Relaxed structures: Ag3Cu

In Ag3Cu, every Cu atom was replaced by Mg or Pd. Each began in the structure of Ag3Cu, and the atoms and the lattice relaxed within its symmetry.

Ag3Cu (Pm-3m), relaxed in rev-vdW-DF2 (VASP):
{"group": "Pm-3m", "cell": {"a": 3.991}, "sites": [["Ag", "3c", 0, 0.5, 0.5], ["Cu", "1a", 0, 0, 0]]}

Ag3Cu (Pm-3m), relaxed in vdW-DF3-opt1 (Quantum ESPRESSO):
{"group": "Pm-3m", "cell": {"a": 3.966}, "sites": [["Ag", "3c", 0, 0.5, 0.5], ["Cu", "1a", 0, 0, 0]]}

Ag3Cu (Pm-3m), relaxed in r2SCAN+D3(BJ) (our DFT code):
{"group": "Pm-3m", "cell": {"a": 3.957}, "sites": [["Ag", "3c", 0, 0.5, 0.5], ["Cu", "1a", 0, 0, 0]]}

Ag3Cu (Pm-3m), relaxed in HSE06 (our DFT code):
{"group": "Pm-3m", "cell": {"a": 4.031}, "sites": [["Ag", "3c", 0, 0.5, 0.5], ["Cu", "1a", 0, 0, 0]]}

Ag3Mg (Pm-3m), relaxed in rev-vdW-DF2 (VASP):
{"group": "Pm-3m", "cell": {"a": 4.116}, "sites": [["Ag", "3c", 0, 0.5, 0.5], ["Mg", "1a", 0, 0, 0]]}

Ag3Mg (Pm-3m), relaxed in vdW-DF3-opt1 (Quantum ESPRESSO):
{"group": "Pm-3m", "cell": {"a": 4.095}, "sites": [["Ag", "3c", 0, 0.5, 0.5], ["Mg", "1a", 0, 0, 0]]}

Ag3Mg (Pm-3m), relaxed in HSE06 (our DFT code):
{"group": "Pm-3m", "cell": {"a": 4.152}, "sites": [["Ag", "3c", 0, 0.5, 0.5], ["Mg", "1a", 0, 0, 0]]}

Ag3Pd (Pm-3m), relaxed in rev-vdW-DF2 (VASP):
{"group": "Pm-3m", "cell": {"a": 4.043}, "sites": [["Ag", "3c", 0, 0.5, 0.5], ["Pd", "1a", 0, 0, 0]]}

Ag3Pd (Pm-3m), relaxed in vdW-DF3-opt1 (Quantum ESPRESSO):
{"group": "Pm-3m", "cell": {"a": 4.026}, "sites": [["Ag", "3c", 0, 0.5, 0.5], ["Pd", "1a", 0, 0, 0]]}

Ag3Pd (Pm-3m), relaxed in r2SCAN+D3(BJ) (our DFT code):
{"group": "Pm-3m", "cell": {"a": 4.018}, "sites": [["Ag", "3c", 0, 0.5, 0.5], ["Pd", "1a", 0, 0, 0]]}

Ag3Pd (Pm-3m), relaxed in HSE06 (our DFT code):
{"group": "Pm-3m", "cell": {"a": 4.073}, "sites": [["Ag", "3c", 0, 0.5, 0.5], ["Pd", "1a", 0, 0, 0]]}

Ag3Pd (Pm-3m), held on the lattice of Ag3Cu, relaxed in r2SCAN (our DFT code):
{"group": "Pm-3m", "cell": {"a": 3.989}, "sites": [["Ag", "3c", 0, 0.5, 0.5], ["Pd", "1a", 0, 0, 0]]}

Ag3Pd (Pm-3m), held on the lattice of Ag3Cu, relaxed in PBEsol (our DFT code):
{"group": "Pm-3m", "cell": {"a": 3.949}, "sites": [["Ag", "3c", 0, 0.5, 0.5], ["Pd", "1a", 0, 0, 0]]}

Ag3Pd (Pm-3m), held on the lattice of Ag3Cu, relaxed in rev-vdW-DF2 (VASP):
{"group": "Pm-3m", "cell": {"a": 3.99}, "sites": [["Ag", "3c", 0, 0.5, 0.5], ["Pd", "1a", 0, 0, 0]]}

Ag3Pd (Pm-3m), held on the lattice of Ag3Cu, relaxed in vdW-DF3-opt1 (Quantum ESPRESSO):
{"group": "Pm-3m", "cell": {"a": 3.966}, "sites": [["Ag", "3c", 0, 0.5, 0.5], ["Pd", "1a", 0, 0, 0]]}

Ag3Pd (Pm-3m), held on the lattice of Ag3Cu, relaxed in r2SCAN+D3(BJ) (our DFT code):
{"group": "Pm-3m", "cell": {"a": 3.957}, "sites": [["Ag", "3c", 0, 0.5, 0.5], ["Pd", "1a", 0, 0, 0]]}

Ag3Pd (Pm-3m), held on the lattice of Ag3Cu, relaxed in HSE06 (our DFT code):
{"group": "Pm-3m", "cell": {"a": 4.031}, "sites": [["Ag", "3c", 0, 0.5, 0.5], ["Pd", "1a", 0, 0, 0]]}
